Relaxed structures: TiPdGe

The amount of Hf in TiPdGe was varied, by putting it in place of one Ti atom in cells of 27 and 18 atoms. In each cell the atoms and the lattice relaxed.

TiPdGe (P-62m), relaxed in vdW-DF3-opt1 (Quantum ESPRESSO):
{"group": "P-62m", "cell": {"a": 6.591, "c": 3.668}, "sites": [["Ge", "1a", 0, 0, 0], ["Ge", "2d", "1/3", "2/3", 0.5], ["Pd", "3g", 0, 0.2605, 0.5], ["Ti", "3f", 0, 0.589, 0]]}

Hf substituting for Ti in TiPdGe (P-62m), 11.1% Hf, relaxed in r2SCAN (VASP):
27
Lattice="3.3046 -5.7288 3.7346 3.3046 5.7288 3.7346 -6.6103 0 3.7355" pbc="T T T"
Pd -1.739 0 1.825
Pd 0.88 -1.461 1.879
Pd 0.88 1.461 1.879
Ti 1.966 -3.369 3.749
Ti -1.367 -2.366 3.731
Ge -6.59 0 3.74
Ti -3.878 0 3.726
Ge -0.1 0 3.728
Hf 2.72 0 3.747
Ti -1.367 2.366 3.731
Ti 1.966 3.369 3.749
Pd -2.434 -4.268 5.597
Ge 0.001 -3.803 5.598
Ge -3.295 -1.954 5.573
Ge 3.323 -1.951 5.642
Pd 0.867 -1.47 5.591
Pd -1.744 0 5.616
Pd 4.885 0 5.623
Pd 0.867 1.47 5.591
Ge -3.295 1.954 5.573
Ge 3.323 1.951 5.642
Ge 0.001 3.803 5.598
Pd -2.434 4.268 5.597
Ti -1.374 -2.366 7.465
Ge -0.021 0 7.466
Ti 2.71 0 7.471
Ti -1.374 2.366 7.465

Hf substituting for Ti in TiPdGe (P-62m), 11.1% Hf, relaxed in PBEsol (VASP):
27
Lattice="3.2824 -5.695 3.7041 3.2824 5.695 3.7041 -6.5662 0 3.7054" pbc="T T T"
Pd -1.717 0 1.805
Pd 0.868 -1.449 1.866
Pd 0.868 1.449 1.866
Ti 1.952 -3.346 3.718
Ti -1.359 -2.356 3.7
Ge -6.539 0 3.709
Ti -3.843 0 3.693
Ge -0.096 0 3.698
Hf 2.706 0 3.718
Ti -1.359 2.356 3.7
Ti 1.952 3.346 3.718
Pd -2.422 -4.247 5.547
Ge -3.273 -1.942 5.527
Pd 0.854 -1.457 5.548
Pd 0.854 1.457 5.548
Ge -3.273 1.942 5.527
Pd -2.422 4.247 5.547
Ge 0.002 -3.782 5.552
Ge 3.3 -1.939 5.598
Pd -1.725 0 5.566
Pd 4.861 0 5.586
Ge 3.3 1.939 5.598
Ge 0.002 3.782 5.552
Ti -1.369 -2.358 7.404
Ge -0.028 0 7.405
Ti 2.693 0 7.412
Ti -1.369 2.358 7.404

Hf substituting for Ti in TiPdGe (P-62m), 11.1% Hf, relaxed in vdW-DF3-opt1 (Quantum ESPRESSO):
27
Lattice="3.3027 -5.7272 3.6815 3.3027 5.7272 3.6815 -6.6073 0 3.6832" pbc="T T T"
Pd -1.743 0 1.782
Pd 0.881 -1.465 1.857
Pd 0.881 1.465 1.857
Ti 1.971 -3.372 3.696
Ti -1.364 -2.361 3.679
Ge -6.577 0 3.686
Ti -3.877 0 3.671
Ge -0.11 0 3.675
Hf 2.709 0 3.697
Ti -1.364 2.361 3.679
Ti 1.971 3.372 3.696
Pd -2.43 -4.26 5.514
Ge 0.001 -3.803 5.52
Ge -3.295 -1.953 5.492
Pd 0.867 -1.476 5.509
Pd -1.75 0 5.542
Pd 0.867 1.476 5.509
Ge -3.295 1.953 5.492
Ge 0.001 3.803 5.52
Pd -2.43 4.26 5.514
Ge 3.323 -1.953 5.565
Pd 4.879 0 5.552
Ge 3.323 1.953 5.565
Ti -1.373 -2.359 7.36
Ge -0.021 0 7.36
Ti 2.699 0 7.365
Ti -1.373 2.359 7.36

Hf substituting for Ti in TiPdGe (P-62m), 16.7% Hf, relaxed in r2SCAN (VASP):
{"group": "Amm2", "cell": {"a": 7.485, "b": 11.48, "c": 6.611}, "sites": [["Ge", "2a", 0, 0, 0.9972], ["Ge", "2b", 0.5, 0, 0.0171], ["Ge", "8f", 0.2464, 0.171, 0.4978], ["Hf", "2b", 0.5, 0, 0.5875], ["Pd", "4c", 0.2433, 0, 0.264], ["Pd", "8f", 0.2515, 0.127, 0.8671], ["Ti", "2a", 0, 0, 0.5891], ["Ti", "4d", 0, 0.206, 0.2055], ["Ti", "4e", 0.5, 0.207, 0.2053]]}

Hf substituting for Ti in TiPdGe (P-62m), 16.7% Hf, relaxed in PBEsol (VASP):
{"group": "Amm2", "cell": {"a": 7.43, "b": 11.41, "c": 6.564}, "sites": [["Ge", "2a", 0, 0, 0.017], ["Ge", "2b", 0.5, 0, 0.9971], ["Ge", "8f", 0.2538, 0.1709, 0.4977], ["Hf", "2a", 0, 0, 0.5868], ["Pd", "4c", 0.257, 0, 0.2624], ["Pd", "8f", 0.2487, 0.1266, 0.8681], ["Ti", "2b", 0.5, 0, 0.5882], ["Ti", "4d", 0, 0.2074, 0.2056], ["Ti", "4e", 0.5, 0.2065, 0.2058]]}

Hf substituting for Ti in TiPdGe (P-62m), 16.7% Hf, relaxed in vdW-DF3-opt1 (Quantum ESPRESSO):
{"group": "Amm2", "cell": {"a": 7.39, "b": 11.471, "c": 6.604}, "sites": [["Ge", "2a", 0, 0, 0.9962], ["Ge", "2b", 0.5, 0, 0.0184], ["Ge", "8f", 0.246, 0.1711, 0.4976], ["Hf", "2b", 0.5, 0, 0.5882], ["Pd", "4c", 0.2416, 0, 0.2646], ["Pd", "8f", 0.2518, 0.1273, 0.8668], ["Ti", "2a", 0, 0, 0.5902], ["Ti", "4d", 0, 0.2058, 0.2049], ["Ti", "4e", 0.5, 0.2065, 0.205]]}
